Relaxed structures: NbS2

One point defect at a time was put into a sheet of NbS2: S vacancy; Nb vacancy. The perfect cell has 36 atoms. Its lattice was held, and the atoms relaxed.

A neutral S vacancy in a sheet of NbS2, 36-atom cell, relaxed in PBEsol (VASP):
35
Lattice="0 11.4284 0 -9.8973 -5.7142 0 0 0 16.179" pbc="T T F"
S -6.602 -3.811 6.532
S -8.251 -0.955 6.532
S -4.998 -0.981 6.523
S -1.649 -0.949 6.532
S -3.296 1.903 6.532
S -4.9 4.733 6.523
S -8.248 4.766 6.532
S -1.647 4.759 6.532
S 0 7.676 6.523
S -6.598 1.905 6.556
S -3.299 7.619 6.556
Nb -6.631 -1.924 8.112
Nb -3.342 -1.878 8.085
Nb -1.868 0.826 8.147
Nb -4.947 0.901 8.085
Nb -8.293 0.976 8.085
Nb -6.555 3.837 8.085
Nb -3.266 3.79 8.112
Nb 0 4.062 8.147
Nb -8.029 6.54 8.147
Nb -4.951 6.616 8.085
Nb -1.604 6.69 8.085
Nb 0 9.562 8.112
S 0 1.905 9.107
S -6.598 1.905 9.613
S -3.299 7.619 9.613
S -4.989 -0.976 9.663
S -8.231 -0.895 9.701
S -3.357 1.89 9.701
S -8.206 4.719 9.701
S -4.908 4.739 9.663
S -1.666 4.819 9.701
S -6.54 7.604 9.701
S 0 7.666 9.663
S -1.691 10.433 9.701

A neutral Nb vacancy in a sheet of NbS2, 36-atom cell, relaxed in PBEsol (VASP):
35
Lattice="0 11.4284 0 -9.8973 -5.7142 0 0 0 16.179" pbc="T T F"
S -6.497 -3.751 6.444
S -0.101 1.963 6.444
S -8.248 4.645 6.444
S -4.938 -0.939 6.537
S -6.592 1.889 6.537
S -3.316 1.907 6.537
S -1.66 4.776 6.537
S -3.282 7.621 6.537
S -0.007 7.603 6.537
S -8.248 -0.995 6.578
S -1.613 -0.931 6.578
S -4.986 4.783 6.578
Nb -6.559 -2.007 8.09
Nb -3.322 -1.918 8.09
Nb -8.248 0.979 8.09
Nb -4.949 0.952 8.09
Nb -1.581 1.037 8.09
Nb -0.039 3.707 8.09
Nb -9.789 3.827 8.09
Nb -6.706 3.827 8.09
Nb -3.276 3.796 8.09
Nb -1.65 6.667 8.09
Nb -5.018 6.752 8.09
S -8.248 -0.995 9.601
S -4.938 -0.939 9.642
S -1.613 -0.931 9.601
S -6.592 1.889 9.642
S -3.316 1.907 9.642
S -4.986 4.783 9.601
S -1.66 4.776 9.642
S -3.282 7.621 9.642
S -0.007 7.603 9.642
S -6.497 -3.751 9.735
S -0.101 1.963 9.735
S -8.248 4.645 9.735
